Relaxed structures: Cd2Ta2O7

In Cd2Ta2O7, every Cd atom was replaced by Ca, Zn or Sn. Each began in the structure of Cd2Ta2O7, and the atoms and the lattice relaxed within its symmetry.

Sn2Ta2O7 (Fd-3m), unstable to distortion according to a learned potential, relaxed in PBEsol (Quantum ESPRESSO):
{"group": "Fd-3m", "origin": 2, "cell": {"a": 10.607}, "sites": [["O", "8b", 0.125, 0.125, 0.625], ["O", "48f", 0.0631, 0.375, 0.375], ["Sn", "16d", 0, 0, 0.5], ["Ta", "16c", 0, 0, 0]]}

Zn2Ta2O7 (Fd-3m), held on the lattice of Cd2Ta2O7, relaxed in PBEsol (Quantum ESPRESSO):
{"group": "Fd-3m", "origin": 2, "cell": {"a": 10.38}, "sites": [["O", "8b", 0.125, 0.125, 0.625], ["O", "48f", 0.0704, 0.375, 0.375], ["Ta", "16c", 0, 0, 0], ["Zn", "16d", 0, 0, 0.5]]}
